Magnetic moments of CuCdFeF6 (P-31c)

The starting structure is that of LiCaAlF6 (P-31c), with Al replaced by Fe, Ca replaced by Cd, and Li replaced by Cu.

Method
VASP relaxed the atoms and the lattice in PBE+U, with PBE PAW potentials (F, Fe_pv, Cu, Cd), a 520 eV cutoff, Gaussian smearing of 0.05 eV, U = 5.3 eV on Fe d and 5×5×3 k-points along the computed cell's own vectors. r2SCAN was run once at that geometry, with no U, from the same starting spins. The spins are collinear and spin–orbit coupling is left out, so no moment has an orbital part. An atom's moment is the part within a sphere round it, so the atoms' moments needn't add up to the cell's. In a test, such moments on V to Ni lay typically 0.2 to 0.4 μB from measured ordered moments. In a test, a search of spin orders like the one below ended with antiparallel spins for three in four known antiferromagnets, and with parallel ones for seven in eight ferromagnets.

Computing times, on virtual CPUs of a shared Intel Xeon server
Method | k-points | Work | Runs | Total CPU time
PBE+U (VASP) | 5×5×3 | 1 cell of 18 atoms, relaxed | 4 | 4.7 h
r2SCAN (VASP) | 5×5×3 | 1 cell of 18 atoms, fixed geometry | 1 | 70 min
A total includes any relaxation, mostly from another method's geometry, and further runs for band edges, spin states, other properties or references, whose cells and meshes can differ.

A machine-learned potential finds that the relaxed structure, once disturbed, distorts and gains about 9 meV per atom or more. The PBE+U formation energy is against the pure elements, each relaxed by the same method but with no U on Fe. It includes the fitted corrections of Wang et al. (2021) that the Materials Project uses: −0.462 eV for each F and −2.256 eV for each Fe. In a test on known compounds, such values lay typically 0.05 eV per atom from measured enthalpies, and over 0.18 in one case of ten. It doesn't show whether the crystal is stable against other compounds.

Structure
The crystal is trigonal, P-31c (No. 163), with a = 5.421 Å, c = 9.669 Å. These and the sites are of the conventional cell, and the computed one has 18 atoms.

Element | Site | Position | Spin moment in PBE+U (μB) | Spin moment in r2SCAN (μB)
F | 12i | 0.3609, 0.0281, 0.1357 | 0.06 | 0.08
Fe | 2d | 2/3, 1/3, 1/4 | 4.30 | 4.12
Cu | 2c | 1/3, 2/3, 1/4 | 0.23 | 0.30
Cd | 2b | 0, 0, 0 | 0.01 | 0.01

Results
Net spin moment of the 18-atom cell: PBE+U gives 10.00 μB, r2SCAN gives 10.00 μB
Formation energy: PBE+U gives −2.248 eV/atom
Volume: PBE+U gives 13.67 Å³ per atom

In PBE+U the state given has parallel spins, and a gap at the computed k-points. Its spins started with sizes of 5 μB on Fe and 1 μB on Cu. The crystal was first relaxed from a start with parallel spins, and one other pattern of signs was then tried at that geometry. The first state is the one given. The other had antiparallel spins that cancel, and lay 2 meV per atom of Fe above it. So small a difference leaves the true order open. The relaxation kept the symmetry of the atoms and their starting spins. Any distortions of under 0.02 Å were then averaged out.